Computed properties of Ti6GeSb (C2/m)

This crystal was derived from Ti3Sn (Cmcm) by replacing Sn by Pb, then replacing Pb by Sb, then making a 2 + 2 superlattice of Sb and Ge (001) planes.

Method
Structure relaxed by r2SCAN in the program VASP. Relaxed separately: PBEsol (VASP).

Computing times, on virtual CPUs of a shared AMD EPYC server
Method | k-points | One run
r2SCAN (VASP) | 6×6×3 | not given
PBEsol (VASP) | 6×6×3 | not given
OFR2 (VASP) | 6×6×3 | not given
HSE06 (our DFT code) | 6×6×3 | 2.1 min on 8 CPUs
One run is the wall time to compute the 16-atom cell from scratch, at fixed geometry with those k-points, plus any analysis of its bands, orbitals and charges, which differs between methods.

A machine-learned potential finds that this structure, once disturbed, distorts and gains at least 13 meV per atom. Optical values are for the mean permittivity over polarisations, from direct transitions, broadened by 0.1 eV or more, and lack excitons, local fields and phonons. They have a k-mesh of their own (8×8×4), which can leave them a few per cent off. Free electrons have Gaussian fillings of 0.2 eV here, and an assumed damping of 0.1 eV. In tests on known metals, the reflectance of orange or red light was typically 5 points off, but up to 30 in coloured ones such as copper and gold. In tests on known crystals, the index and extinction at 193 nm were typically 0.1 off, and at times 0.6.

Structure
The crystal is monoclinic (C2/m). Its primitive cell in extended XYZ format, in Å:
16
Lattice="2.6296 -4.8776 0 -5.9049 -0.0358 0.0006 0.0011 0.0006 -9.301" pbc="T T T"
Ti -1.568 -3.993 -8.08
Ti -1.577 -3.998 -3.567
Ti -1.706 -0.92 -5.87
Ti -1.697 -0.915 -1.083
Ti -0.006 -1.553 -8.094
Ti -0.019 -1.535 -3.541
Ti -3.267 -3.359 -5.857
Ti -3.256 -3.378 -1.108
Ti -4.602 -0.883 -5.857
Ti -4.611 -0.864 -1.108
Ti 1.329 -4.029 -8.094
Ti 1.337 -4.049 -3.541
Ge -3.081 -1.661 -8.125
Ge -0.192 -3.251 -5.826
Sb -3.044 -1.641 -3.478
Sb -0.231 -3.272 -1.172

Properties
Property | Method and value
Formation energy (eV/atom) | r2SCAN gives −0.418, PBEsol gives −0.435
Volume per atom (Å³) | r2SCAN gives 16.80, PBEsol gives 16.32
Reflectance at 589 nm (%) | r2SCAN gives 53.8, PBEsol gives 55.1
Refractive index at 589 nm | r2SCAN gives 3.05, PBEsol gives 3.10
Extinction coefficient at 193 nm | r2SCAN gives 2.41, PBEsol gives 2.44

It has no band gap in r2SCAN, and the states at the Fermi level are mainly Ti d. It has none in HSE06 either.